Relaxed structures: TiCu2Al

In TiCu2Al, every Cu atom was replaced by Ru or Ag. Each began in the structure of TiCu2Al, and the atoms and the lattice relaxed within its symmetry.

TiCu2Al (Fm-3m), relaxed in SOGGA (VASP):
{"group": "Fm-3m", "cell": {"a": 5.948}, "sites": [["Al", "4b", 0, 0, 0.5], ["Cu", "8c", 0.25, 0.25, 0.25], ["Ti", "4a", 0, 0, 0]]}

TiCu2Al (Fm-3m), relaxed in MS2 (VASP):
{"group": "Fm-3m", "cell": {"a": 5.958}, "sites": [["Al", "4b", 0, 0, 0.5], ["Cu", "8c", 0.25, 0.25, 0.25], ["Ti", "4a", 0, 0, 0]]}

TiCu2Al (Fm-3m), relaxed in HISS (our DFT code):
{"group": "Fm-3m", "cell": {"a": 5.986}, "sites": [["Al", "4b", 0, 0, 0.5], ["Cu", "8c", 0.25, 0.25, 0.25], ["Ti", "4a", 0, 0, 0]]}

TiRu2Al (Fm-3m), relaxed in SOGGA (VASP):
{"group": "Fm-3m", "cell": {"a": 6.013}, "sites": [["Al", "4b", 0, 0, 0.5], ["Ru", "8c", 0.25, 0.25, 0.25], ["Ti", "4a", 0, 0, 0]]}

TiRu2Al (Fm-3m), relaxed in MS2 (VASP):
{"group": "Fm-3m", "cell": {"a": 6.051}, "sites": [["Al", "4b", 0, 0, 0.5], ["Ru", "8c", 0.25, 0.25, 0.25], ["Ti", "4a", 0, 0, 0]]}

TiRu2Al (Fm-3m), relaxed in HISS (our DFT code):
{"group": "Fm-3m", "cell": {"a": 6.011}, "sites": [["Al", "4b", 0, 0, 0.5], ["Ru", "8c", 0.25, 0.25, 0.25], ["Ti", "4a", 0, 0, 0]]}

TiAg2Al (Fm-3m), relaxed in r2SCAN (our DFT code):
{"group": "Fm-3m", "cell": {"a": 6.405}, "sites": [["Ag", "8c", 0.25, 0.25, 0.25], ["Al", "4b", 0, 0, 0.5], ["Ti", "4a", 0, 0, 0]]}

TiAg2Al (Fm-3m), relaxed in SOGGA (VASP):
{"group": "Fm-3m", "cell": {"a": 6.346}, "sites": [["Ag", "8c", 0.25, 0.25, 0.25], ["Al", "4b", 0, 0, 0.5], ["Ti", "4a", 0, 0, 0]]}

TiAg2Al (Fm-3m), relaxed in LDA (Quantum ESPRESSO):
{"group": "Fm-3m", "cell": {"a": 6.299}, "sites": [["Ag", "8c", 0.25, 0.25, 0.25], ["Al", "4b", 0, 0, 0.5], ["Ti", "4a", 0, 0, 0]]}

TiAg2Al (Fm-3m), relaxed in MS2 (VASP):
{"group": "Fm-3m", "cell": {"a": 6.384}, "sites": [["Ag", "8c", 0.25, 0.25, 0.25], ["Al", "4b", 0, 0, 0.5], ["Ti", "4a", 0, 0, 0]]}

TiAg2Al (Fm-3m), relaxed in HSE06 (our DFT code):
{"group": "Fm-3m", "cell": {"a": 6.414}, "sites": [["Ag", "8c", 0.25, 0.25, 0.25], ["Al", "4b", 0, 0, 0.5], ["Ti", "4a", 0, 0, 0]]}

TiAg2Al (Fm-3m), relaxed in HISS (our DFT code):
{"group": "Fm-3m", "cell": {"a": 6.402}, "sites": [["Ag", "8c", 0.25, 0.25, 0.25], ["Al", "4b", 0, 0, 0.5], ["Ti", "4a", 0, 0, 0]]}

TiAg2Al (Fm-3m), relaxed in AM05 (SIESTA):
{"group": "Fm-3m", "cell": {"a": 6.379}, "sites": [["Ag", "8c", 0.25, 0.25, 0.25], ["Al", "4b", 0, 0, 0.5], ["Ti", "4a", 0, 0, 0]]}

TiAg2Al (Fm-3m), held on the lattice of TiCu2Al, relaxed in r2SCAN (our DFT code):
{"group": "Fm-3m", "cell": {"a": 5.98}, "sites": [["Ag", "8c", 0.25, 0.25, 0.25], ["Al", "4b", 0, 0, 0.5], ["Ti", "4a", 0, 0, 0]]}

TiAg2Al (Fm-3m), held on the lattice of TiCu2Al, relaxed in PBEsol (VASP):
{"group": "Fm-3m", "cell": {"a": 5.96}, "sites": [["Ag", "8c", 0.25, 0.25, 0.25], ["Al", "4b", 0, 0, 0.5], ["Ti", "4a", 0, 0, 0]]}

TiAg2Al (Fm-3m), held on the lattice of TiCu2Al, relaxed in SOGGA (VASP):
{"group": "Fm-3m", "cell": {"a": 5.948}, "sites": [["Ag", "8c", 0.25, 0.25, 0.25], ["Al", "4b", 0, 0, 0.5], ["Ti", "4a", 0, 0, 0]]}

TiAg2Al (Fm-3m), held on the lattice of TiCu2Al, relaxed in MS2 (VASP):
{"group": "Fm-3m", "cell": {"a": 5.958}, "sites": [["Ag", "8c", 0.25, 0.25, 0.25], ["Al", "4b", 0, 0, 0.5], ["Ti", "4a", 0, 0, 0]]}

TiAg2Al (Fm-3m), held on the lattice of TiCu2Al, relaxed in HSE06 (our DFT code):
{"group": "Fm-3m", "cell": {"a": 6.005}, "sites": [["Ag", "8c", 0.25, 0.25, 0.25], ["Al", "4b", 0, 0, 0.5], ["Ti", "4a", 0, 0, 0]]}

TiAg2Al (Fm-3m), held on the lattice of TiCu2Al, relaxed in HISS (our DFT code):
{"group": "Fm-3m", "cell": {"a": 5.986}, "sites": [["Ag", "8c", 0.25, 0.25, 0.25], ["Al", "4b", 0, 0, 0.5], ["Ti", "4a", 0, 0, 0]]}
